Crystal record: NbSnPb (Cc)

This crystal was derived from NbSn2 (Fddd) by replacing 50% of the Sn by Pb in an ordered pattern.

Our DFT code relaxed the cell in r2SCAN, with our DFT code's soft PAW datasets, plane waves to 500 eV, Gaussian smearing of 0.1 eV. A copy was also relaxed with the hybrid HSE06 (our DFT code), PBEsol (our DFT code) and the machine-learned potential PET-MAD-S 1.6.

Computing times, on virtual CPUs of a shared AMD EPYC server
Method | k-points | One run
r2SCAN (our DFT code) | 6×6×6 | 2.6 min on 2 CPUs
PBEsol (our DFT code) | 6×6×6 | 3.3 min on 1 CPU
LAK (VASP) | 6×6×6 | not given
HSE06 (our DFT code) | 6×6×6 | 1.9 min on 12 CPUs
PET-MAD-S 1.6 | n/a | under 1 s on 1 CPU
One run is the wall time to compute the 12-atom cell from scratch, at fixed geometry with those k-points, plus any analysis of its bands, orbitals and charges, which differs between methods.

HSE06 tends to make a metal's bands too wide and its moments too large, so a GGA is often nearer to measurement. The density of states is a broadened average over interpolated bands, and can be 20% or more from the value at the Fermi level itself.

The crystal is monoclinic (Cc). Its primitive cell in POSCAR format:
NbSnPb
1.0
5.7736 0 0
-2.8868 -4.9941 0.0019
-2.8868 0.0038 -9.751
Nb Pb Sn
4 4 4
Direct
0.1195 0.5019 0.2474
0.6241 0.0018 0.2571
0.3848 0.5018 0.7571
0.3798 0.0019 0.7474
0.0834 0.1613 0.5009
0.3288 0.6613 0.0009
0.8354 0.5014 0.6628
0.0788 0.0014 0.1628
0.6673 0.3317 0.0013
0.4156 0.8317 0.5013
0.9193 0.0019 0.8306
0.6632 0.5019 0.3306

Property | r2SCAN | HSE06 | PBEsol | PET-MAD-S 1.6
Formation energy (eV/atom) | −0.010 | −0.042 | −0.041 | −0.004
Volume per atom (Å³) | 23.43 | 23.06 | 22.78 | 23.41
Bulk modulus (GPa) | 96 | n/a | 101 | 86
Density of states within 0.4 eV of E_F (states/eV per atom) | 0.51 | 0.42 | 0.55 | n/a
Shear modulus (GPa) | 45 | n/a | 48 | 46
Debye temperature from elasticity (K) | 248 | n/a | 255 | 248

It has no band gap in r2SCAN. It has none in HSE06 either.

At 0 K, PBEsol finds no imaginary vibration at the zone centre. Its r2SCAN energy of mixing from NbSn2 and NbPb2 in the Fddd structure is +8 meV/atom.